Relaxed structures: In8P4As3Sb

One point defect at a time was put into In8P4As3Sb: P vacancy (site 3 of 4); Sb-on-P antisite (site 3 of 4); In-on-P antisite (site 4 of 4). The perfect cell has 48 atoms. Its lattice was held, and the atoms relaxed.

A neutral P vacancy (site 3 of 4) in In8P4As3Sb (P3m1), 48-atom cell, spin-polarized, relaxed in r2SCAN:
{"group": "P31m", "cell": {"a": 7.405, "c": 28.187}, "sites": [["As", "1a", 0, 0, 0.5344], ["As", "1a", 0, 0, 0.781], ["As", "2b", "1/3", "2/3", 0.5304], ["As", "2b", "1/3", "2/3", 0.7811], ["As", "3c", 0, 0.6821, 0.4038], ["In", "1a", 0, 0, 0.1141], ["In", "1a", 0, 0, 0.3547], ["In", "1a", 0, 0, 0.6283], ["In", "1a", 0, 0, 0.8759], ["In", "2b", "1/3", "2/3", 0.12], ["In", "2b", "1/3", "2/3", 0.3765], ["In", "2b", "1/3", "2/3", 0.6255], ["In", "2b", "1/3", "2/3", 0.8756], ["In", "3c", 0, 0.6637, 0.9971], ["In", "3c", 0, 0.666, 0.7477], ["In", "3c", 0, 0.6731, 0.4985], ["In", "3c", 0, 0.6875, 0.265], ["P", "1a", 0, 0, 0.0242], ["P", "2b", "1/3", "2/3", 0.028], ["P", "2b", "1/3", "2/3", 0.2857], ["P", "3c", 0, 0.6651, 0.656], ["P", "3c", 0, 0.6659, 0.9052], ["Sb", "3c", 0, 0.6751, 0.1621]]}

A neutral P vacancy (site 3 of 4) in In8P4As3Sb (P3m1), 48-atom cell, spin-polarized, relaxed in PBEsol:
{"group": "P31m", "cell": {"a": 7.372, "c": 28.04}, "sites": [["As", "1a", 0, 0, 0.5342], ["As", "1a", 0, 0, 0.781], ["As", "2b", "1/3", "2/3", 0.5299], ["As", "2b", "1/3", "2/3", 0.781], ["As", "3c", 0, 0.6827, 0.4031], ["In", "1a", 0, 0, 0.1134], ["In", "1a", 0, 0, 0.3535], ["In", "1a", 0, 0, 0.6283], ["In", "1a", 0, 0, 0.8761], ["In", "2b", "1/3", "2/3", 0.1204], ["In", "2b", "1/3", "2/3", 0.3752], ["In", "2b", "1/3", "2/3", 0.6252], ["In", "2b", "1/3", "2/3", 0.8756], ["In", "3c", 0, 0.6629, 0.9972], ["In", "3c", 0, 0.6661, 0.7475], ["In", "3c", 0, 0.6735, 0.4979], ["In", "3c", 0, 0.6966, 0.2677], ["P", "1a", 0, 0, 0.0236], ["P", "2b", "1/3", "2/3", 0.0284], ["P", "2b", "1/3", "2/3", 0.2843], ["P", "3c", 0, 0.665, 0.6557], ["P", "3c", 0, 0.6657, 0.9053], ["Sb", "3c", 0, 0.6771, 0.1637]]}

A neutral Sb-on-P antisite (site 3 of 4) in In8P4As3Sb (P3m1), 48-atom cell, relaxed in r2SCAN:
{"group": "P31m", "cell": {"a": 7.405, "c": 28.187}, "sites": [["As", "1a", 0, 0, 0.5356], ["As", "1a", 0, 0, 0.7809], ["As", "2b", "1/3", "2/3", 0.537], ["As", "2b", "1/3", "2/3", 0.7812], ["As", "3c", 0, 0.6627, 0.4111], ["In", "1a", 0, 0, 0.1154], ["In", "1a", 0, 0, 0.3831], ["In", "1a", 0, 0, 0.6296], ["In", "1a", 0, 0, 0.8744], ["In", "2b", "1/3", "2/3", 0.1107], ["In", "2b", "1/3", "2/3", 0.3776], ["In", "2b", "1/3", "2/3", 0.6306], ["In", "2b", "1/3", "2/3", 0.8749], ["In", "3c", 0, 0.6415, 0.2539], ["In", "3c", 0, 0.6643, 0.5048], ["In", "3c", 0, 0.6666, 0.7492], ["In", "3c", 0, 0.6692, 0.9938], ["P", "1a", 0, 0, 0.0243], ["P", "2b", "1/3", "2/3", 0.021], ["P", "2b", "1/3", "2/3", 0.286], ["P", "3c", 0, 0.6672, 0.6583], ["P", "3c", 0, 0.6675, 0.9029], ["Sb", "1a", 0, 0, 0.2842], ["Sb", "3c", 0, 0.6604, 0.1541]]}

A neutral Sb-on-P antisite (site 3 of 4) in In8P4As3Sb (P3m1), 48-atom cell, relaxed in PBEsol:
{"group": "P31m", "cell": {"a": 7.372, "c": 28.04}, "sites": [["As", "1a", 0, 0, 0.5357], ["As", "1a", 0, 0, 0.781], ["As", "2b", "1/3", "2/3", 0.5373], ["As", "2b", "1/3", "2/3", 0.7814], ["As", "3c", 0, 0.6626, 0.4111], ["In", "1a", 0, 0, 0.1151], ["In", "1a", 0, 0, 0.3831], ["In", "1a", 0, 0, 0.63], ["In", "1a", 0, 0, 0.8746], ["In", "2b", "1/3", "2/3", 0.1099], ["In", "2b", "1/3", "2/3", 0.3775], ["In", "2b", "1/3", "2/3", 0.6311], ["In", "2b", "1/3", "2/3", 0.8753], ["In", "3c", 0, 0.6411, 0.2539], ["In", "3c", 0, 0.6642, 0.505], ["In", "3c", 0, 0.6666, 0.7494], ["In", "3c", 0, 0.6696, 0.9936], ["P", "1a", 0, 0, 0.0242], ["P", "2b", "1/3", "2/3", 0.0203], ["P", "2b", "1/3", "2/3", 0.2859], ["P", "3c", 0, 0.6672, 0.6584], ["P", "3c", 0, 0.6677, 0.9027], ["Sb", "1a", 0, 0, 0.2841], ["Sb", "3c", 0, 0.6597, 0.154]]}

A neutral In-on-P antisite (site 4 of 4) in In8P4As3Sb (P3m1), 48-atom cell, relaxed in r2SCAN:
{"group": "P31m", "cell": {"a": 7.405, "c": 28.187}, "sites": [["As", "1a", 0, 0, 0.5351], ["As", "1a", 0, 0, 0.7804], ["As", "2b", "1/3", "2/3", 0.535], ["As", "2b", "1/3", "2/3", 0.7774], ["As", "3c", 0, 0.6685, 0.4103], ["In", "1a", 0, 0, 0.0272], ["In", "1a", 0, 0, 0.1218], ["In", "1a", 0, 0, 0.3771], ["In", "1a", 0, 0, 0.6284], ["In", "1a", 0, 0, 0.8748], ["In", "2b", "1/3", "2/3", 0.1133], ["In", "2b", "1/3", "2/3", 0.3797], ["In", "2b", "1/3", "2/3", 0.6287], ["In", "2b", "1/3", "2/3", 0.8706], ["In", "3c", 0, 0.6524, 0.9907], ["In", "3c", 0, 0.6618, 0.2604], ["In", "3c", 0, 0.6672, 0.5037], ["In", "3c", 0, 0.6691, 0.7469], ["P", "1a", 0, 0, 0.2859], ["P", "2b", "1/3", "2/3", 0.0231], ["P", "2b", "1/3", "2/3", 0.2891], ["P", "3c", 0, 0.661, 0.8999], ["P", "3c", 0, 0.6673, 0.6562], ["Sb", "3c", 0, 0.6584, 0.1603]]}

A neutral In-on-P antisite (site 4 of 4) in In8P4As3Sb (P3m1), 48-atom cell, relaxed in PBEsol:
{"group": "P31m", "cell": {"a": 7.372, "c": 28.04}, "sites": [["As", "1a", 0, 0, 0.5352], ["As", "1a", 0, 0, 0.7807], ["As", "2b", "1/3", "2/3", 0.5351], ["As", "2b", "1/3", "2/3", 0.7775], ["As", "3c", 0, 0.6689, 0.4102], ["In", "1a", 0, 0, 0.0271], ["In", "1a", 0, 0, 0.122], ["In", "1a", 0, 0, 0.3766], ["In", "1a", 0, 0, 0.6287], ["In", "1a", 0, 0, 0.8753], ["In", "2b", "1/3", "2/3", 0.1128], ["In", "2b", "1/3", "2/3", 0.3797], ["In", "2b", "1/3", "2/3", 0.6289], ["In", "2b", "1/3", "2/3", 0.8708], ["In", "3c", 0, 0.6524, 0.9908], ["In", "3c", 0, 0.6615, 0.2604], ["In", "3c", 0, 0.6673, 0.5038], ["In", "3c", 0, 0.6693, 0.747], ["P", "1a", 0, 0, 0.2853], ["P", "2b", "1/3", "2/3", 0.0228], ["P", "2b", "1/3", "2/3", 0.289], ["P", "3c", 0, 0.6611, 0.9], ["P", "3c", 0, 0.6673, 0.6562], ["Sb", "3c", 0, 0.6573, 0.1603]]}
